Relaxed structures: MoVPt2Se8

One point defect at a time was put into MoVPt2Se8: Se vacancy (site 2 of 4); Pt vacancy (site 1 of 2). The perfect cell has 24 atoms. Its lattice was held, and the atoms relaxed.

A neutral Se vacancy (site 2 of 4) in MoVPt2Se8 (P2), 24-atom cell, spin-polarized, relaxed in r2SCAN+rVV10:
23
Lattice="-5.9635 0 6.2165 5.9834 0 6.2288 -5.9735 6.9399 -0.0062" pbc="T T T"
Se -1.404 1.735 0.949
Se -4.376 3.359 1.886
Se 1.279 0.007 2.195
V -5.899 4.904 2.715
Pt 0.003 1.997 2.975
Se -1.599 3.425 4.222
Se -4.552 5.168 4.947
Se 1.157 1.698 5.128
Se -4.633 1.757 5.307
Mo -0.025 3.828 6.21
Pt -5.988 6.749 6.226
Pt 0.006 6.787 6.255
Mo -5.874 3.763 6.556
Se -1.285 1.702 7.239
Se -1.716 5.249 7.332
Se -7.614 5.222 7.43
Se -4.127 3.617 8.264
Se -4.61 6.874 8.497
V -5.938 4.908 9.294
Pt 0.03 1.809 9.388
Se -7.267 6.886 10.358
Se -1.356 3.655 10.458
Se -4.306 5.185 11.359

A neutral Se vacancy (site 2 of 4) in MoVPt2Se8 (P2), 24-atom cell, spin-polarized, relaxed in rVV10:
23
Lattice="-5.9064 0 6.3144 5.9199 0 6.3209 -5.9132 7.075 -0.0032" pbc="T T T"
Se -1.443 1.767 0.959
Se -4.295 3.425 1.912
Se 1.305 0.004 2.253
V -5.833 5 2.759
Pt 0.005 2.051 3.017
Se -1.623 3.531 4.266
Se -4.479 5.247 5.03
Se 1.174 1.73 5.213
Se -4.542 1.807 5.41
Mo -0.022 3.909 6.3
Pt -5.939 6.873 6.301
Pt 0.016 6.91 6.354
Mo -5.842 3.831 6.677
Se -1.313 1.739 7.332
Se -7.604 5.34 7.536
Se -1.74 5.349 7.457
Se -4.051 3.702 8.391
Se -4.529 6.971 8.714
V -5.896 5.011 9.361
Pt 0.023 1.84 9.541
Se -7.233 6.994 10.509
Se -1.379 3.736 10.629
Se -4.218 5.275 11.524

A neutral Pt vacancy (site 1 of 2) in MoVPt2Se8 (P2), 24-atom cell, spin-polarized, relaxed in r2SCAN+rVV10:
23
Lattice="-5.9635 0 6.2165 5.9834 0 6.2288 -5.9735 6.9399 -0.0062" pbc="T T T"
Se -0.958 1.695 0.742
Se -4.413 3.426 2.005
Se -4.555 6.769 2.34
V -6.08 4.922 2.795
Pt 0.105 1.786 3.049
Se -7.27 6.909 4.025
Se -1.551 3.426 4.211
Se -4.313 5.274 5.108
Se 1.321 1.772 5.223
Se -5.005 1.695 5.474
Mo 0.01 3.822 6.223
Mo -5.964 4.007 6.217
Pt -5.964 6.854 6.216
Se -1.301 1.772 7.222
Se -1.686 5.202 7.262
Se -7.614 5.274 7.325
Se -4.383 3.544 8.211
Se -4.657 6.909 8.408
Pt -0.085 1.786 9.397
V -5.848 4.922 9.638
Se -7.372 6.769 10.093
Se -1.561 3.544 10.451
Se -4.258 5.202 11.4

A neutral Pt vacancy (site 1 of 2) in MoVPt2Se8 (P2), 24-atom cell, spin-polarized, relaxed in rVV10:
23
Lattice="-5.9064 0 6.3144 5.9199 0 6.3209 -5.9132 7.075 -0.0032" pbc="T T T"
Se -0.996 1.736 0.748
Se -4.313 3.49 2.019
Se -4.483 6.909 2.334
V -6.002 5.014 2.803
Pt 0.098 1.824 3.094
Se -7.239 7.026 4.067
Se -1.593 3.49 4.296
Se -4.238 5.356 5.166
Se 1.349 1.801 5.309
Se -4.91 1.736 5.566
Mo 0.007 3.884 6.318
Mo -5.906 4.075 6.314
Pt -5.906 6.972 6.314
Se -1.336 1.801 7.326
Se -1.688 5.329 7.349
Se -7.574 5.356 7.463
Se -4.314 3.638 8.358
Se -4.574 7.026 8.562
Pt -0.085 1.824 9.542
V -5.811 5.014 9.826
Se -7.33 6.909 10.295
Se -1.579 3.638 10.592
Se -4.205 5.329 11.601
